Relaxed structures: Ge2Si5C

In Ge2Si5C, one Si atom in 20 (next to 4 Si) was replaced by Mg or As. All runs used one cell of 32 atoms, in which the atoms and the lattice relaxed.

Mg substituting for Si (next to 4 Si) in Ge2Si5C (I-4), 1 in 20, spin-polarized, relaxed in r2SCAN (VASP):
{"group": "I-4", "cell": {"a": 7.368, "c": 21.132}, "sites": [["C", "8g", 0.2395, 0.743, 0.3779], ["Ge", "4e", 0, 0, 0.249], ["Ge", "4f", 0, 0.5, 0.505], ["Ge", "8g", 0.2467, 0.7498, 0.1233], ["Mg", "2d", 0, 0.5, 0.75], ["Si", "2a", 0, 0, 0], ["Si", "2b", 0, 0, 0.5], ["Si", "2c", 0, 0.5, 0.25], ["Si", "8g", 0.0344, 0.7461, 0.4354], ["Si", "8g", 0.0393, 0.2566, 0.1814], ["Si", "8g", 0.0421, 0.2389, 0.6744], ["Si", "8g", 0.0433, 0.757, 0.931]]}

Mg substituting for Si (next to 4 Si) in Ge2Si5C (I-4), 1 in 20, spin-polarized, relaxed in PBE (VASP):
{"group": "I-4", "cell": {"a": 7.422, "c": 21.257}, "sites": [["C", "8g", 0.2392, 0.7429, 0.378], ["Ge", "4e", 0, 0, 0.249], ["Ge", "4f", 0, 0.5, 0.5052], ["Ge", "8g", 0.2465, 0.7499, 0.1232], ["Mg", "2d", 0, 0.5, 0.75], ["Si", "2a", 0, 0, 0], ["Si", "2b", 0, 0, 0.5], ["Si", "2c", 0, 0.5, 0.25], ["Si", "8g", 0.0352, 0.7464, 0.4355], ["Si", "8g", 0.0405, 0.2572, 0.1814], ["Si", "8g", 0.0431, 0.2395, 0.6742], ["Si", "8g", 0.0445, 0.7576, 0.9309]]}

As substituting for Si (next to 4 Si) in Ge2Si5C (I-4), 1 in 20, relaxed in r2SCAN (VASP):
{"group": "I-4", "cell": {"a": 7.432, "c": 20.409}, "sites": [["As", "2d", 0, 0.5, 0.75], ["C", "8g", 0.2482, 0.2511, 0.6254], ["Ge", "4e", 0, 0, 0.2484], ["Ge", "4f", 0, 0.5, 0.0006], ["Ge", "8g", 0.2472, 0.7508, 0.1238], ["Si", "2a", 0, 0, 0], ["Si", "2b", 0, 0, 0.5], ["Si", "2c", 0, 0.5, 0.25], ["Si", "8g", 0.0363, 0.2453, 0.6796], ["Si", "8g", 0.0408, 0.7546, 0.4317], ["Si", "8g", 0.0411, 0.753, 0.9323], ["Si", "8g", 0.0413, 0.2546, 0.1815]]}

As substituting for Si (next to 4 Si) in Ge2Si5C (I-4), 1 in 20, relaxed in PBE (VASP):
{"group": "I-4", "cell": {"a": 7.49, "c": 20.519}, "sites": [["As", "2d", 0, 0.5, 0.75], ["C", "8g", 0.2484, 0.2508, 0.6253], ["Ge", "4e", 0, 0, 0.2482], ["Ge", "4f", 0, 0.5, 0.0005], ["Ge", "8g", 0.2468, 0.7508, 0.1236], ["Si", "2a", 0, 0, 0], ["Si", "2b", 0, 0, 0.5], ["Si", "2c", 0, 0.5, 0.25], ["Si", "8g", 0.037, 0.245, 0.6793], ["Si", "8g", 0.0419, 0.755, 0.4318], ["Si", "8g", 0.0424, 0.2553, 0.1814], ["Si", "8g", 0.0425, 0.7536, 0.9323]]}
